Relaxed structures: SrCuP

One point defect at a time was put into SrCuP: P vacancy; Cu vacancy; Cu interstitial. The perfect cell has 24 atoms. Its lattice was held, and the atoms relaxed.

A neutral P vacancy in SrCuP (P63/mmc), 24-atom cell, relaxed in PBEsol (Quantum ESPRESSO):
{"group": "P-6m2", "cell": {"a": 8.116, "c": 8.431}, "sites": [["Cu", "1a", 0, 0, 0], ["Cu", "1d", "1/3", "2/3", 0.5], ["Cu", "3j", 0.0025, 0.5013, 0], ["Cu", "3k", 0.3695, 0.1847, 0.5], ["P", "1c", "1/3", "2/3", 0], ["P", "3j", 0.3312, 0.1656, 0], ["P", "3k", 0.006, 0.503, 0.5], ["Sr", "2i", "2/3", "1/3", 0.2371], ["Sr", "6n", 0.166, 0.3319, 0.2506]]}

A neutral Cu vacancy in SrCuP (P63/mmc), 24-atom cell, relaxed in PBEsol (Quantum ESPRESSO):
{"group": "P-6m2", "cell": {"a": 8.116, "c": 8.431}, "sites": [["Cu", "1d", "1/3", "2/3", 0.5], ["Cu", "3j", 0.5012, 0.0024, 0], ["Cu", "3k", 0.3331, 0.1666, 0.5], ["P", "1b", 0, 0, 0.5], ["P", "1c", "1/3", "2/3", 0], ["P", "3j", 0.3409, 0.1704, 0], ["P", "3k", 0.0021, 0.501, 0.5], ["Sr", "2i", "2/3", "1/3", 0.2497], ["Sr", "6n", 0.163, 0.326, 0.2419]]}

A neutral Cu interstitial in SrCuP (P63/mmc), 24-atom cell, relaxed in PBEsol (Quantum ESPRESSO):
25
Lattice="8.1162 0 0 -4.0581 7.0288 0 0 0 8.4307" pbc="T T T"
Cu 4.119 4.651 2.013
P 2.023 5.861 1.969
Cu 2.112 1.124 2.105
Cu 6.117 1.163 2.104
P 4.1 2.335 2.084
Cu 0.022 4.664 2.104
P -2.001 5.825 2.084
P 0.079 2.298 2.252
Sr 4.018 0.023 4.219
Cu 1.15 1.679 4.228
Sr -1.951 3.47 4.215
Sr 2.237 3.896 4.21
Sr 3.831 6.658 4.21
P 2.021 1.176 6.257
P 6.093 1.161 6.337
Cu 4.076 2.338 6.329
Cu -0.014 2.351 6.283
P 0.012 4.686 6.337
Cu -2.015 5.844 6.329
P 4.099 4.662 6.444
Cu 2.005 5.871 6.421
Sr 0.032 0.009 8.43
Sr 4.049 0.005 8.424
Sr -1.97 3.48 8.428
Sr 2.037 3.482 8.43
